Relaxed structures: SeOF2

In SeOF2, every F atom was replaced by H or Cl. Each began in the structure of SeOF2, and the atoms and the lattice relaxed within its symmetry.

SeOF2 (Pca21), relaxed in HSE06+D3 (VASP):
{"group": "Pca2_1", "cell": {"a": 5.564, "b": 7.569, "c": 6.254}, "sites": [["F", "4a", 0.1248, 0.2739, 0.7793], ["F", "4a", 0.1607, 0.6035, 0.5451], ["O", "4a", 0.2404, 0.9015, 0.8648], ["Se", "4a", 0.0424, 0.81, 0.4928]]}

SeOF2 (Pca21), relaxed in rev-vdW-DF2 (VASP):
{"group": "Pca2_1", "cell": {"a": 5.443, "b": 7.543, "c": 6.056}, "sites": [["F", "4a", 0.1287, 0.2739, 0.7668], ["F", "4a", 0.1656, 0.6018, 0.5531], ["O", "4a", 0.2317, 0.9077, 0.8638], ["Se", "4a", 0.0399, 0.8133, 0.4982]]}

SeOF2 (Pca21), relaxed in r2SCAN+D3(BJ) (VASP):
{"group": "Pca2_1", "cell": {"a": 5.47, "b": 7.401, "c": 6.051}, "sites": [["F", "4a", 0.1264, 0.2813, 0.7738], ["F", "4a", 0.1716, 0.6033, 0.5514], ["O", "4a", 0.2438, 0.9109, 0.86], ["Se", "4a", 0.0382, 0.8122, 0.4968]]}

SeOF2 (Pca21), relaxed in LDA (SIESTA):
{"group": "Pca2_1", "cell": {"a": 5.194, "b": 7.28, "c": 5.635}, "sites": [["F", "4a", 0.1247, 0.2761, 0.7439], ["F", "4a", 0.169, 0.5968, 0.5651], ["O", "4a", 0.2149, 0.9168, 0.862], ["Se", "4a", 0.0326, 0.8178, 0.5111]]}

SeOH2 (Pca21), relaxed in HSE06+D3 (VASP):
{"group": "Pca2_1", "cell": {"a": 4.322, "b": 7.073, "c": 7.018}, "sites": [["H", "4a", 0.063, 0.5097, 0.4598], ["H", "4a", 0.1073, 0.1638, 0.7883], ["O", "4a", 0.2246, 0.608, 0.4516], ["Se", "4a", 0.0248, 0.8312, 0.4824]]}

SeOH2 (Pca21), relaxed in rev-vdW-DF2 (VASP):
{"group": "Pca2_1", "cell": {"a": 4.218, "b": 6.947, "c": 6.683}, "sites": [["H", "4a", 0.0909, 0.1734, 0.7734], ["H", "4a", 0.131, 0.5099, 0.468], ["O", "4a", 0.2108, 0.6172, 0.9583], ["Se", "4a", 0.041, 0.8396, 0.4823]]}

SeOH2 (Pca21), relaxed in r2SCAN+D3(BJ) (VASP):
{"group": "Pca2_1", "cell": {"a": 4.242, "b": 6.893, "c": 6.672}, "sites": [["H", "4a", 0.0877, 0.174, 0.7769], ["H", "4a", 0.1291, 0.5075, 0.4664], ["O", "4a", 0.2161, 0.6144, 0.9563], ["Se", "4a", 0.0441, 0.8353, 0.4824]]}

SeOH2 (Pca21), relaxed in LDA (SIESTA) (doubtful: it relaxed to a cell whose proportions differ from the given one's by over 8%):
{"group": "Pca2_1", "cell": {"a": 4.022, "b": 6.821, "c": 6.238}, "sites": [["H", "4a", 0.0951, 0.4992, 0.4716], ["H", "4a", 0.1447, 0.1879, 0.7631], ["O", "4a", 0.2212, 0.6072, 0.963], ["Se", "4a", 0.0253, 0.8393, 0.4843]]}

SeOCl2 (Pca21), relaxed in HSE06+D3 (VASP):
{"group": "Pca2_1", "cell": {"a": 7.134, "b": 9.12, "c": 6.381}, "sites": [["Cl", "4a", 0.1144, 0.222, 0.7276], ["Cl", "4a", 0.1181, 0.6038, 0.5817], ["O", "4a", 0.2395, 0.8854, 0.8789], ["Se", "4a", 0.072, 0.8313, 0.4938]]}

SeOCl2 (Pca21), relaxed in rev-vdW-DF2 (VASP):
{"group": "Pca2_1", "cell": {"a": 6.704, "b": 8.807, "c": 6.157}, "sites": [["Cl", "4a", 0.1202, 0.2313, 0.7043], ["Cl", "4a", 0.1204, 0.6032, 0.6017], ["O", "4a", 0.2294, 0.9032, 0.8787], ["Se", "4a", 0.0658, 0.8414, 0.4973]]}

SeOCl2 (Pca21), relaxed in r2SCAN+D3(BJ) (VASP):
{"group": "Pca2_1", "cell": {"a": 6.795, "b": 8.803, "c": 6.159}, "sites": [["Cl", "4a", 0.1162, 0.2294, 0.7067], ["Cl", "4a", 0.1181, 0.6067, 0.6], ["O", "4a", 0.2356, 0.9017, 0.8804], ["Se", "4a", 0.0639, 0.8412, 0.4949]]}

SeOCl2 (Pca21), relaxed in LDA (SIESTA):
{"group": "Pca2_1", "cell": {"a": 6.342, "b": 8.427, "c": 5.754}, "sites": [["Cl", "4a", 0.1208, 0.595, 0.6196], ["Cl", "4a", 0.1219, 0.2407, 0.681], ["O", "4a", 0.2193, 0.9171, 0.8703], ["Se", "4a", 0.0624, 0.8479, 0.5111]]}
